Trigonal CrFeSTe from first principles

This crystal was built from CrMnSTe (P3m1; itself made from MnTe by substitution) by replacing Mn by Fe.

Method
VASP relaxed the cell in PBEsol, with PBE PAW potentials (S, Cr_pv, Fe, Te), a 500 eV cutoff, Gaussian smearing of 0.1 eV. A copy was also relaxed with the machine-learned potential SevenNet-l3i5.

Computing times, on virtual CPUs of a shared server
Method | k-points | One run
PBEsol (VASP) | 12×12×6 | 3.3 min on 1 CPU
SevenNet-l3i5 | n/a | under 1 s on 1 CPU
One run is the wall time to compute the 4-atom cell from scratch, at fixed geometry with those k-points, plus any analysis of its bands, orbitals and charges, which differs between methods.

A machine-learned potential finds that this structure, once disturbed, distorts and gains at least 14 meV per atom. The density of states is a broadened average over interpolated bands, and can be 20% or more from the value at the Fermi level itself. The orbitals' densities at the program's own Fermi level add up to more than the PBEsol density of states. Two such values in three are over 10% too low, and some by half. The formation energy's elemental references include the S8 molecule. The Fermi velocity is from interpolated bands, which at times puts it 10 to 20% too low. Bulk CrFeSTe was computed with one antiparallel order, which can lower its symmetry. At its relaxed geometry under PBEsol, the parallel order ends about 170 meV per magnetic atom higher, and no other order was tried. A review of the runs doubts the spin moment per atom, density of states, mean Fermi velocity and formation energy from PBE (CP2K), as the run may have ended in a false, metastable or unconverged electronic or spin state.

Structure
The crystal is trigonal (P3m1). Its primitive cell in fractional coordinates:
a, b, c = 3.501, 3.501, 6.092 Å; α, β, γ = 90°, 90°, 120°
S 0.3333 0.6667 0.2481
Cr 0 0 0.4583
Fe 0 0 0.0434
Te 0.6667 0.3333 0.7501

Properties
Property | PBEsol | SevenNet-l3i5
Formation energy (eV/atom) | −0.148 | −0.113
Spin moment per atom (μB) | 0.02 | n/a
Volume per atom (Å³) | 16.17 | 15.83
Bulk modulus (GPa) | n/a | 52
Density of states at E_F (states/eV per atom) | 0.59 | n/a
Mean Fermi velocity (10⁵ m/s) | 1.8 | n/a

It has no band gap in PBEsol, and the states at the Fermi level are mainly Fe d and Cr d. Local-orbital PBE in the program CP2K disagrees on the density of states at E_F, giving 1.16 states/eV per atom.

Stability
At 0 K, SevenNet-l3i5 finds it unstable, with imaginary vibration in a supercell of 32 atoms (down to 58i cm⁻¹).